Orthorhombic Hf4Fe3Co from first principles

Hf4Fe3Co was modelled from Hf4Fe3Rh (Pmmm) by replacing Rh by Co.

Structure relaxed by PBEsol in the program VASP. Also run on that structure: mBEEF (VASP). Relaxed separately: the machine-learned potential SevenNet-l3i5.

Computing times, on virtual CPUs of a shared Intel Xeon server
Method | k-points | One run
PBEsol (VASP) | 11×8×4 | not given
mBEEF (VASP) | 11×8×4 | not given
SevenNet-l3i5 | n/a | under 1 s on 1 CPU
PBEsol+DMFT (w2dynamics) | 12×8×4 | 11 min on 16 CPUs
One run is the wall time to compute the 8-atom cell from scratch, at fixed geometry with those k-points, plus any analysis of its bands, orbitals and charges, which differs between methods. DMFT's k-points and times are for primitive cells, which can have fewer atoms, and one run covers its bands and all the iterations of its loop.

The anisotropy is the energy with the spins across an axis, as a mean over such directions, less that with them along it. Here that axis is the orthorhombic axis of 8.76 Å. It is the spin-orbit part alone, with no dipolar or shape energy, for a perfectly ordered crystal at 0 K, from the magnetic force theorem on a finer k-mesh than the one listed (in the first method, 21×15×8). In tests on 17 metals, PBEsol gave the measured sign for 16, but came within a factor of two for only 10. mBEEF is a meta-GGA that was fitted to molecules, solids and adsorption together. The spins were started parallel, and another order may lie lower.

Formation energy (eV/atom): PBEsol gives −0.380, SevenNet-l3i5 gives −0.397
Spin moment per atom (μB): PBEsol gives 0.13, mBEEF gives 0.18
Volume per atom (Å³): PBEsol gives 14.85, SevenNet-l3i5 gives 15.47
Magnetocrystalline anisotropy (positive for an easy axis), in meV/atom: PBEsol gives 0.001

It has no band gap in PBEsol, and the states at the Fermi level are mainly Fe d and Co d. Dynamical mean-field theory (PBEsol+DMFT in w2dynamics; U = 7.3 eV and J = 0.88 eV on Co d; U = 6.6 eV and J = 0.82 eV on Fe d) describes the paramagnet at 600 K. Such results depend on U and J. The paramagnet is a Fermi liquid. It has a mass enhancement of 1.5 and no large unscreened d moment.

At 0 K, SevenNet-l3i5 finds no imaginary vibration in a supercell of 64 atoms.

The crystal is orthorhombic (Pmmm). Its primitive cell in JSON:
{"lattice_angstrom": [[3.0928, 0.0, 0.0], [0.0, 4.3845, 0.0], [0.0, 0.0, 8.7591]], "species": ["Fe", "Fe", "Fe", "Co", "Hf", "Hf", "Hf", "Hf"], "fractional": [[0.5, 0.5, 0.0], [0.5, 0.0, 0.2504], [0.5, 0.0, 0.7496], [0.5, 0.5, 0.5], [0.0, 0.0, 0.0], [0.0, 0.0, 0.5], [0.0, 0.5, 0.2486], [0.0, 0.5, 0.7514]]}